Relaxed structures: Ta3Mo

Films of Ta3Mo were cut with (001), (010) or (100) faces. Each has the bulk's composition, and bare surfaces. Indices refer to the conventional cell of the ordered crystal (P21/m). On the cubic axes of the simpler crystal in which Mo and Ta aren't told apart, (001) is of the type {332}, (010) is of the type {110} and (100) is of the type {211}. The in-plane lattice was held at the bulk's, and all atoms relaxed.

The (001) surface of Ta3Mo (P21/m), 11.0 Å film, relaxed in r2SCAN:
16
Lattice="5.4124 0 0 0 4.6165 0 0 0 23.3223" pbc="T T F"
Ta 4.501 1.154 6.731
Mo 3.081 3.462 7.291
Ta 1.745 1.154 7.904
Ta 0.096 3.462 8.386
Ta 4.196 1.154 9.313
Ta 2.627 3.462 9.948
Mo 1.183 1.154 10.602
Ta 5.228 3.462 11.305
Ta 3.561 1.154 12.017
Mo 2.193 3.462 12.721
Ta 0.749 1.154 13.374
Ta 4.593 3.462 14.009
Ta 3.281 1.154 14.937
Ta 1.632 3.462 15.418
Mo 0.296 1.154 16.031
Ta 4.288 3.462 16.591

The (001) surface of Ta3Mo (P21/m), 11.0 Å film, relaxed in PBEsol:
16
Lattice="5.3774 0 0 0 4.5834 0 0 0 23.3223" pbc="T T F"
Ta 4.465 1.146 6.756
Mo 3.064 3.438 7.321
Ta 1.724 1.146 7.919
Ta 0.1 3.438 8.42
Ta 4.157 1.146 9.325
Ta 2.608 3.438 9.959
Mo 1.174 1.146 10.612
Ta 5.186 3.438 11.307
Ta 3.546 1.146 12.015
Mo 2.181 3.438 12.71
Ta 0.747 1.146 13.363
Ta 4.575 3.438 13.998
Ta 3.254 1.146 14.903
Ta 1.631 3.438 15.403
Mo 0.29 1.146 16.001
Ta 4.267 3.438 16.566

The (100) surface of Ta3Mo (P21/m), 10.6 Å film, relaxed in r2SCAN:
16
Lattice="4.6165 0 0 0 5.646 0 0 0 22.3029" pbc="T T F"
Ta 3.462 3.419 6.629
Mo 3.462 0.46 6.686
Ta 1.154 2.351 7.825
Ta 1.154 5.139 7.755
Ta 3.462 1.335 9.064
Ta 3.462 4.18 9.235
Ta 1.154 0.394 10.532
Mo 1.154 3.22 10.474
Ta 3.462 2.319 11.771
Mo 3.462 5.139 11.829
Ta 1.154 4.179 13.068
Ta 1.154 1.378 13.239
Ta 3.462 0.362 14.478
Ta 3.462 3.22 14.548
Mo 1.154 2.253 15.617
Ta 1.154 4.941 15.674

The (100) surface of Ta3Mo (P21/m), 10.6 Å film, relaxed in PBEsol:
16
Lattice="4.5834 0 0 0 5.6039 0 0 0 22.3029" pbc="T T F"
Mo 3.438 0.469 6.723
Ta 3.438 3.373 6.657
Ta 1.146 2.327 7.84
Ta 1.146 5.103 7.775
Ta 3.438 1.337 9.095
Ta 3.438 4.155 9.239
Ta 1.146 0.395 10.534
Mo 1.146 3.204 10.483
Ta 3.438 2.298 11.769
Mo 3.438 5.092 11.82
Ta 1.146 4.141 13.064
Ta 1.146 1.355 13.208
Ta 3.438 0.365 14.463
Ta 3.438 3.193 14.528
Mo 1.146 2.224 15.58
Ta 1.146 4.923 15.646
